Relaxed structures: Au3Al

In Au3Al, every Au atom was replaced by Zn or Pt. Each began in the structure of Au3Al, and the atoms and the lattice relaxed within its symmetry.

Au3Al (P-6m2), relaxed in r2SCAN (our DFT code):
{"group": "P-6m2", "cell": {"a": 3.04, "c": 8.562}, "sites": [["Al", "1b", 0, 0, 0.5], ["Au", "1a", 0, 0, 0], ["Au", "2h", "1/3", "2/3", 0.2742]]}

Au3Al (P-6m2), relaxed in PBEsol (our DFT code):
{"group": "P-6m2", "cell": {"a": 3.002, "c": 8.558}, "sites": [["Al", "1b", 0, 0, 0.5], ["Au", "1a", 0, 0, 0], ["Au", "2h", "1/3", "2/3", 0.2719]]}

Au3Al (P-6m2), relaxed in LDA (VASP):
{"group": "P-6m2", "cell": {"a": 2.985, "c": 8.486}, "sites": [["Al", "1b", 0, 0, 0.5], ["Au", "1a", 0, 0, 0], ["Au", "2h", "1/3", "2/3", 0.2717]]}

Au3Al (P-6m2), relaxed in r2SCAN-L (VASP):
{"group": "P-6m2", "cell": {"a": 3.073, "c": 8.592}, "sites": [["Al", "1b", 0, 0, 0.5], ["Au", "1a", 0, 0, 0], ["Au", "2h", "1/3", "2/3", 0.2756]]}

Au3Al (P-6m2), relaxed in SCAN (VASP):
{"group": "P-6m2", "cell": {"a": 3.09, "c": 8.178}, "sites": [["Al", "1b", 0, 0, 0.5], ["Au", "1a", 0, 0, 0], ["Au", "2h", "1/3", "2/3", 0.2754]]}

Au3Al (P-6m2), relaxed in HISS (our DFT code):
{"group": "P-6m2", "cell": {"a": 2.988, "c": 8.776}, "sites": [["Al", "1b", 0, 0, 0.5], ["Au", "1a", 0, 0, 0], ["Au", "2h", "1/3", "2/3", 0.2731]]}

Au3Al (P-6m2), relaxed in HSE06 (our DFT code):
{"group": "P-6m2", "cell": {"a": 3.0, "c": 8.759}, "sites": [["Al", "1b", 0, 0, 0.5], ["Au", "1a", 0, 0, 0], ["Au", "2h", "1/3", "2/3", 0.2734]]}

Au3Al (P-6m2), relaxed in WC (SIESTA):
{"group": "P-6m2", "cell": {"a": 3.004, "c": 8.664}, "sites": [["Al", "1b", 0, 0, 0.5], ["Au", "1a", 0, 0, 0], ["Au", "2h", "1/3", "2/3", 0.2711]]}

Zn3Al (P-6m2), relaxed in PBEsol (our DFT code):
{"group": "P-6m2", "cell": {"a": 2.703, "c": 9.415}, "sites": [["Al", "1b", 0, 0, 0.5], ["Zn", "1a", 0, 0, 0], ["Zn", "2h", "1/3", "2/3", 0.24]]}

Zn3Al (P-6m2), relaxed in LDA (VASP):
{"group": "P-6m2", "cell": {"a": 2.674, "c": 9.316}, "sites": [["Al", "1b", 0, 0, 0.5], ["Zn", "1a", 0, 0, 0], ["Zn", "2h", "1/3", "2/3", 0.2391]]}

Zn3Al (P-6m2), relaxed in SCAN (VASP):
{"group": "P-6m2", "cell": {"a": 2.746, "c": 8.928}, "sites": [["Al", "1b", 0, 0, 0.5], ["Zn", "1a", 0, 0, 0], ["Zn", "2h", "1/3", "2/3", 0.2452]]}

Zn3Al (P-6m2), relaxed in HISS (our DFT code):
{"group": "P-6m2", "cell": {"a": 2.719, "c": 9.669}, "sites": [["Al", "1b", 0, 0, 0.5], ["Zn", "1a", 0, 0, 0], ["Zn", "2h", "1/3", "2/3", 0.2413]]}

Zn3Al (P-6m2), relaxed in HSE06 (our DFT code):
{"group": "P-6m2", "cell": {"a": 2.734, "c": 9.724}, "sites": [["Al", "1b", 0, 0, 0.5], ["Zn", "1a", 0, 0, 0], ["Zn", "2h", "1/3", "2/3", 0.2422]]}

Zn3Al (P-6m2), relaxed in WC (SIESTA):
{"group": "P-6m2", "cell": {"a": 2.7, "c": 9.204}, "sites": [["Al", "1b", 0, 0, 0.5], ["Zn", "1a", 0, 0, 0], ["Zn", "2h", "1/3", "2/3", 0.2406]]}

Pt3Al (P-6m2), relaxed in r2SCAN (our DFT code):
{"group": "P-6m2", "cell": {"a": 2.836, "c": 8.604}, "sites": [["Al", "1b", 0, 0, 0.5], ["Pt", "1a", 0, 0, 0], ["Pt", "2h", "1/3", "2/3", 0.2777]]}

Pt3Al (P-6m2), relaxed in PBEsol (our DFT code):
{"group": "P-6m2", "cell": {"a": 2.821, "c": 8.571}, "sites": [["Al", "1b", 0, 0, 0.5], ["Pt", "1a", 0, 0, 0], ["Pt", "2h", "1/3", "2/3", 0.2754]]}

Pt3Al (P-6m2), relaxed in LDA (VASP):
{"group": "P-6m2", "cell": {"a": 2.809, "c": 8.525}, "sites": [["Al", "1b", 0, 0, 0.5], ["Pt", "1a", 0, 0, 0], ["Pt", "2h", "1/3", "2/3", 0.2754]]}

Pt3Al (P-6m2), relaxed in r2SCAN-L (VASP):
{"group": "P-6m2", "cell": {"a": 2.862, "c": 8.632}, "sites": [["Al", "1b", 0, 0, 0.5], ["Pt", "1a", 0, 0, 0], ["Pt", "2h", "1/3", "2/3", 0.2785]]}

Pt3Al (P-6m2), relaxed in SCAN (VASP):
{"group": "P-6m2", "cell": {"a": 2.8, "c": 8.577}, "sites": [["Al", "1b", 0, 0, 0.5], ["Pt", "1a", 0, 0, 0], ["Pt", "2h", "1/3", "2/3", 0.278]]}

Pt3Al (P-6m2), relaxed in HISS (our DFT code):
{"group": "P-6m2", "cell": {"a": 2.814, "c": 8.602}, "sites": [["Al", "1b", 0, 0, 0.5], ["Pt", "1a", 0, 0, 0], ["Pt", "2h", "1/3", "2/3", 0.2792]]}

Pt3Al (P-6m2), relaxed in HSE06 (our DFT code):
{"group": "P-6m2", "cell": {"a": 2.826, "c": 8.604}, "sites": [["Al", "1b", 0, 0, 0.5], ["Pt", "1a", 0, 0, 0], ["Pt", "2h", "1/3", "2/3", 0.2785]]}

Pt3Al (P-6m2), relaxed in WC (SIESTA):
{"group": "P-6m2", "cell": {"a": 2.831, "c": 8.598}, "sites": [["Al", "1b", 0, 0, 0.5], ["Pt", "1a", 0, 0, 0], ["Pt", "2h", "1/3", "2/3", 0.2749]]}

Pt3Al (P-6m2), held on the lattice of Au3Al, relaxed in r2SCAN (our DFT code):
{"group": "P-6m2", "cell": {"a": 3.04, "c": 8.563}, "sites": [["Al", "1b", 0, 0, 0.5], ["Pt", "1a", 0, 0, 0], ["Pt", "2h", "1/3", "2/3", 0.2798]]}

Pt3Al (P-6m2), held on the lattice of Au3Al, relaxed in PBEsol (our DFT code):
{"group": "P-6m2", "cell": {"a": 3.002, "c": 8.558}, "sites": [["Al", "1b", 0, 0, 0.5], ["Pt", "1a", 0, 0, 0], ["Pt", "2h", "1/3", "2/3", 0.2764]]}

Pt3Al (P-6m2), held on the lattice of Au3Al, relaxed in LDA (VASP):
{"group": "P-6m2", "cell": {"a": 2.985, "c": 8.485}, "sites": [["Al", "1b", 0, 0, 0.5], ["Pt", "1a", 0, 0, 0], ["Pt", "2h", "1/3", "2/3", 0.2759]]}

Pt3Al (P-6m2), held on the lattice of Au3Al, relaxed in r2SCAN-L (VASP):
{"group": "P-6m2", "cell": {"a": 3.074, "c": 8.591}, "sites": [["Al", "1b", 0, 0, 0.5], ["Pt", "1a", 0, 0, 0], ["Pt", "2h", "1/3", "2/3", 0.2819]]}

Pt3Al (P-6m2), held on the lattice of Au3Al, relaxed in SCAN (VASP):
{"group": "P-6m2", "cell": {"a": 3.089, "c": 8.179}, "sites": [["Al", "1b", 0, 0, 0.5], ["Pt", "1a", 0, 0, 0], ["Pt", "2h", "1/3", "2/3", 0.277]]}

Pt3Al (P-6m2), held on the lattice of Au3Al, relaxed in HISS (our DFT code):
{"group": "P-6m2", "cell": {"a": 2.988, "c": 8.776}, "sites": [["Al", "1b", 0, 0, 0.5], ["Pt", "1a", 0, 0, 0], ["Pt", "2h", "1/3", "2/3", 0.284]]}

Pt3Al (P-6m2), held on the lattice of Au3Al, relaxed in HSE06 (our DFT code):
{"group": "P-6m2", "cell": {"a": 3.0, "c": 8.757}, "sites": [["Al", "1b", 0, 0, 0.5], ["Pt", "1a", 0, 0, 0], ["Pt", "2h", "1/3", "2/3", 0.2828]]}

Pt3Al (P-6m2), held on the lattice of Au3Al, relaxed in WC (SIESTA):
{"group": "P-6m2", "cell": {"a": 3.004, "c": 8.664}, "sites": [["Al", "1b", 0, 0, 0.5], ["Pt", "1a", 0, 0, 0], ["Pt", "2h", "1/3", "2/3", 0.2764]]}
